Relaxed structures: CuSe2

Films of CuSe2 with (100) faces were cut to different thicknesses. Each has the bulk's composition, and bare surfaces. The in-plane lattice was held at the bulk's, and all atoms relaxed.

The (100) surface of CuSe2 (Pnnm), 5.0 Å film, relaxed in PBEsol (GPAW):
6
Lattice="6.1177 0 0 0 3.7307 0 0 0 17.3695" pbc="T T F"
Se 0.93 1.865 6.437
Cu 2.844 1.865 7.857
Se 5.402 1.865 8.117
Se 2.343 0 9.253
Cu 5.903 0 9.513
Se 3.989 0 10.932

The (100) surface of CuSe2 (Pnnm), 9.9 Å film, relaxed in PBEsol (GPAW):
12
Lattice="6.1177 0 0 0 3.7307 0 0 0 22.3438" pbc="T T F"
Se 0.9 1.865 6.517
Cu 2.953 1.865 7.753
Se 5.394 1.865 8.218
Se 2.346 0 9.064
Cu 6.042 0 9.863
Se 3.776 0 10.949
Se 0.717 1.865 11.395
Cu 2.983 1.865 12.48
Se 5.405 1.865 13.28
Se 2.335 0 14.125
Cu 6.012 0 14.591
Se 3.959 0 15.827

The (100) surface of CuSe2 (Pnnm), 12.4 Å film, relaxed in PBEsol (GPAW):
15
Lattice="6.1177 0 0 0 3.7307 0 0 0 24.8309" pbc="T T F"
Se 0.921 1.865 6.51
Cu 2.957 1.865 7.762
Se 5.41 1.865 8.211
Se 2.347 0 9.068
Cu 6.05 0 9.855
Se 3.805 0 10.922
Se 0.686 1.865 11.445
Cu 3.059 1.865 12.415
Se 5.432 1.865 13.386
Se 2.313 0 13.909
Cu 0.068 0 14.976
Se 3.77 0 15.763
Se 0.707 1.865 16.62
Cu 3.16 1.865 17.069
Se 5.196 1.865 18.321
